Trigonal Ba2SrAg from first principles

The starting structure is a calculated one from the Alexandria database (agm003166600).

r2SCAN: meta-GGA DFT (our DFT code), gave the structure
HSE06: hybrid DFT (our DFT code), at the r2SCAN geometry
PBEsol: plane-wave DFT (our DFT code), relaxed for itself
PET-MAD-S 1.6: machine-learned potential, relaxed for itself

Computing times, on virtual CPUs of a shared AMD EPYC server
Method | k-points | One run
r2SCAN (our DFT code) | 9×9×9 | 1.8 min on 1 CPU
r2SCAN (VASP) | 9×9×9 | not given
PBEsol (our DFT code) | 9×9×9 | 61 s on 1 CPU
r2SCAN+D3(BJ)-ATM (our DFT code) | 9×9×9 | 63 s on 1 CPU
HSE06 (our DFT code) | 9×9×9 | 3 min on 16 CPUs
HISS (our DFT code) | 9×9×9 | 2.7 min on 16 CPUs
PET-MAD-S 1.6 | n/a | under 1 s on 1 CPU
One run is the wall time to compute the 4-atom cell from scratch, at fixed geometry with those k-points, plus any analysis of its bands, orbitals and charges, which differs between methods.

HSE06 tends to make a metal's bands too wide and its moments too large, so a GGA is often nearer to measurement. The density of states is a broadened average over interpolated bands, and can be 20% or more from the value at the Fermi level itself.

Formation energy (eV/atom): r2SCAN gives −0.066, PBEsol gives −0.046, PET-MAD-S 1.6 gives −0.064
Volume per atom (Å³): r2SCAN gives 52.92, PBEsol gives 48.61, PET-MAD-S 1.6 gives 52.27
Bulk modulus (GPa): PBEsol gives 11, PET-MAD-S 1.6 gives 11
Density of states at E_F (states/eV per atom): r2SCAN gives 1.21, HSE06 gives 1.07, PBEsol gives 1.24
Shear modulus (GPa): PBEsol gives 4, PET-MAD-S 1.6 gives 5
Debye temperature from elasticity (K): PBEsol gives 89, PET-MAD-S 1.6 gives 106
Highest phonon at Γ (cm⁻¹): PBEsol gives 105, PET-MAD-S 1.6 gives 100

It has no band gap in r2SCAN. It has none in HSE06 or HISS either. Local-orbital LDA in the program SIESTA disagrees on the volume per atom, giving 41.43 Å³.

At 0 K, PBEsol finds no imaginary vibration at the zone centre.

The crystal is trigonal (R3m). Its primitive cell in POSCAR format:
Ba2SrAg
1.0
-2.3109 4.0026 0
2.3109 4.0026 0
-2.3109 -1.3342 -11.4419
Sr Ag Ba
1 1 2
Direct
0.5557 0.8887 0.333
0.2744 0.4513 0.1769
0.9986 0.0028 0.0042
0.781 0.4381 0.6571